Triclinic Te4O6ClF3 from first principles

This crystal was derived from Te2O3F2 (P-1) by replacing 25% of the F by Cl in an ordered pattern.

Method
HSE06+D3: hybrid DFT (VASP), gave the structure
r2SCAN+D3(BJ): meta-GGA DFT (VASP), relaxed for itself
SevenNet-0+D3(BJ): machine-learned potential, relaxed for itself

Computing times, on virtual CPUs of a shared Intel Xeon server
Method | k-points | One run
HSE06+D3 (VASP) | 3×2×2 | 4.3 min on 8 CPUs
r2SCAN+D3(BJ) (VASP) | 6×5×5 | 4.8 min on 12 CPUs
SevenNet-0+D3(BJ) | n/a | under 1 s on 1 CPU
One run is the wall time to compute the 14-atom cell from scratch, at fixed geometry with those k-points, plus any analysis of its bands, orbitals and charges, which differs between methods. Semilocal runs correct the energies, forces and stresses of HSE06+D3 (VASP) for a coarse k-mesh, and a single run's time leaves them out.

Spin-orbit coupling is left out of the properties listed below, though the crystal holds Te. HSE06+D3 (VASP): In tests on layered crystals, this functional mostly had a layer's own lattice within 1%, but put the layers 2 to 3% too far apart. The HSE06+D3 k-mesh is coarse, which can put its gap about 0.1 eV off.

Structure
The crystal is triclinic (P1). Its primitive cell in extended XYZ format, in Å:
14
Lattice="5.2176 0.1672 0.1464 -0.3664 -0.0813 -6.583 -2.2177 6.7832 1.1989" pbc="T T T"
O -1.642 4.94 -4.759
O 4.257 1.92 -0.551
O 0.26 0.433 -4.401
O 2.209 6.502 -0.957
O 1.812 0.448 -0.738
O 0.875 6.421 -4.391
Cl -0.608 4.676 -1.931
F 3.472 2.081 -3.158
F 0.795 3.795 -4.535
F 1.831 3.044 -0.664
Te -0.161 1.292 -2.457
Te 2.655 5.613 -2.92
Te 0.367 5.343 0.959
Te 2.313 1.575 -6.162

Properties
Band gap (eV): HSE06+D3 gives 4.55, r2SCAN+D3(BJ) gives 3.56
Formation energy (eV/atom): r2SCAN+D3(BJ) gives −1.430, SevenNet-0+D3(BJ) gives −1.370
Volume per atom (Å³): HSE06+D3 gives 16.76, r2SCAN+D3(BJ) gives 15.58, SevenNet-0+D3(BJ) gives 14.71
Bulk modulus (GPa): SevenNet-0+D3(BJ) gives 20
Harmonic-mean electron mass (m_e): r2SCAN+D3(BJ) gives 0.893

In HSE06+D3 the gap is nearly direct.

Stability
At 0 K, SevenNet-0+D3(BJ) finds no imaginary vibration in a supercell of 28 atoms.